Computed properties of YV2Ge2 (I4/mmm)

The starting structure is a calculated one from the Alexandria database (agm002949306).

The geometry is from r2SCAN (our DFT code, 500 eV cutoff) under symmetry constraints. Values from the hybrid HSE06 (our DFT code) follow a separate relaxation.

Computing times, on virtual CPUs of a shared AMD EPYC server
Method | k-points | One run
r2SCAN (our DFT code) | 9×9×9 | 39 s on 1 CPU
rSCAN (VASP) | 9×9×9 | not given
mBEEF (VASP) | 9×9×9 | not given
HSE12s (our DFT code) | 7×7×7 | 30 s on 4 CPUs
HSE06 (our DFT code) | 7×7×7 | 25 s on 4 CPUs
PBEsol+DMFT (w2dynamics) | 12×12×12 | not given
One run is the wall time to compute the 5-atom cell from scratch, at fixed geometry with those k-points, plus any analysis of its bands, orbitals and charges, which differs between methods. DMFT's k-points and times are for primitive cells, which can have fewer atoms, and one run covers its bands and all the iterations of its loop.

The plasma energy is the unscreened one, from the bands' slopes on the Fermi surface, which was sampled on a fine grid of its own, and not on the k-mesh. It is not the plasmon's energy, which is shifted by transitions between bands. Among metals that have been measured, Drude fits to optical data mostly come within 10% of such values for simple and noble metals. They are up to about 40% lower for transition metals and their compounds, and lower still for strongly correlated ones. The mean over directions is a root mean square, and can be far from the value in any one direction: here the values in the basal plane and along c differ by a factor of up to 3.6. The resistivity is only the part that phonons cause in a perfect, ordered crystal, by the Boltzmann equation with harmonic phonons and no thermal expansion. In tests, half of 74 compounds measured 1.1 to 2 times r2SCAN's value, or 1.2 to 2.1 times PBEsol's, in part from their defects. A quarter measured more, carbides often several times as much, and a few about a third less than was computed. The mean over directions is the inverse of the mean conductivity, and is near a polycrystal's value. HSE06 tends to make a metal's bands too wide and its moments too large, so a GGA is often nearer to measurement.

The crystal is tetragonal (I4/mmm). Its primitive cell in JSON:
{"lattice_angstrom": [[0.0, -3.8752, 0.0], [-3.8752, 0.0, 0.0], [1.9376, -1.9376, -5.7621]], "species": ["V", "V", "Ge", "Ge", "Y"], "fractional": [[0.75, 0.75, 0.5], [0.25, 0.25, 0.5], [0.3898, 0.6102, 0.2203], [0.6102, 0.3898, 0.7797], [0.0, 0.0, 0.0]]}

At 0 K, r2SCAN finds no imaginary vibration in a supercell of 320 atoms.

Property | Method and value
Formation energy (eV/atom) | r2SCAN gives −0.621, HSE06 gives −0.673
Volume per atom (Å³) | r2SCAN gives 17.31, HSE06 gives 17.09
Resistivity from phonons at 300 K (mean over directions), in μΩ cm | r2SCAN gives 25.9
Drude plasma energy (mean over directions), in eV | r2SCAN gives 3.15

It has no band gap in r2SCAN, and the states at the Fermi level are mainly V d and Y d. It has none in HSE12s or HSE06 either. Dynamical mean-field theory (PBEsol+DMFT in w2dynamics; U = 4.9 eV and J = 0.64 eV on V d) describes the paramagnet at 600 K. Such results depend on U and J. The paramagnet is a Fermi liquid. It has a mass enhancement of 1.3 and no large unscreened d moment.